Relaxed structures: HfSnS2Se2

One point defect at a time was put into HfSnS2Se2: Se-on-S antisite (next to 3 Sn); S vacancy (next to 3 Hf); Sn-on-Se antisite (next to 3 Sn). The perfect cell has 24 atoms. Its lattice was held, and the atoms relaxed.

A neutral Se-on-S antisite (next to 3 Sn) in HfSnS2Se2 (P3m1), 24-atom cell, relaxed in PBE+D3(BJ) (VASP):
{"group": "P3m1", "cell": {"a": 7.405, "c": 12.002}, "sites": [["Hf", "1a", 0, 0, 0.6183], ["Hf", "3d", 0.5, 0, 0.6195], ["S", "1b", "1/3", "2/3", 0.5045], ["S", "3d", 0.3327, 0.1663, 0.9982], ["S", "3d", 0.3339, 0.1669, 0.5041], ["Se", "1a", 0, 0, 0.2575], ["Se", "1b", "1/3", "2/3", 0.9851], ["Se", "1c", "2/3", "1/3", 0.7539], ["Se", "3d", 0.1662, 0.3324, 0.7532], ["Se", "3d", 0.5002, 0.0003, 0.2568], ["Sn", "1c", "2/3", "1/3", 0.1206], ["Sn", "3d", 0.1658, 0.3317, 0.1215]]}

A neutral S vacancy (next to 3 Hf) in HfSnS2Se2 (P3m1), 24-atom cell, spin-polarized, relaxed in PBE+D3(BJ) (VASP):
{"group": "P3m1", "cell": {"a": 7.405, "c": 12.002}, "sites": [["Hf", "1c", "2/3", "1/3", 0.619], ["Hf", "3d", 0.1722, 0.3444, 0.6216], ["S", "1a", 0, 0, 0.9963], ["S", "3d", 0.0003, 0.5002, 0.9967], ["S", "3d", 0.0021, 0.501, 0.5033], ["Se", "1b", "1/3", "2/3", 0.7581], ["Se", "1c", "2/3", "1/3", 0.2554], ["Se", "3d", 0.1655, 0.331, 0.2565], ["Se", "3d", 0.3292, 0.1646, 0.7506], ["Sn", "1b", "1/3", "2/3", 0.1211], ["Sn", "3d", 0.333, 0.1665, 0.1196]]}

A neutral Sn-on-Se antisite (next to 3 Sn) in HfSnS2Se2 (P3m1), 24-atom cell, relaxed in PBE+D3(BJ) (VASP):
24
Lattice="7.4047 0 0 -3.7024 6.4127 0 0 0 12.0023" pbc="T T T"
S -1.844 3.195 0.017
Sn 1.585 1.233 0.793
Sn -0.159 4.607 1.096
Sn 3.594 4.232 1.458
Sn 5.648 1.061 1.742
Se 1.473 4.871 3.07
Se -1.985 5.326 3.064
Se 3.688 2.201 3.274
Sn 1.026 1.647 3.567
S 3.695 0.009 6.071
S 7.375 0.011 6.093
S -1.832 3.199 6.078
S 1.832 3.22 6.128
Hf -1.868 5.342 7.433
Hf 3.705 2.146 7.46
Hf -0.027 2.159 7.519
Hf 1.83 5.36 7.488
Se 1.85 1.061 9.061
Se 5.54 1.077 9.091
Se -0.025 4.299 9.088
Se 3.709 4.278 9.05
S 1.786 3.486 11.687
S 3.563 6.198 11.76
S 3.763 0.323 11.886
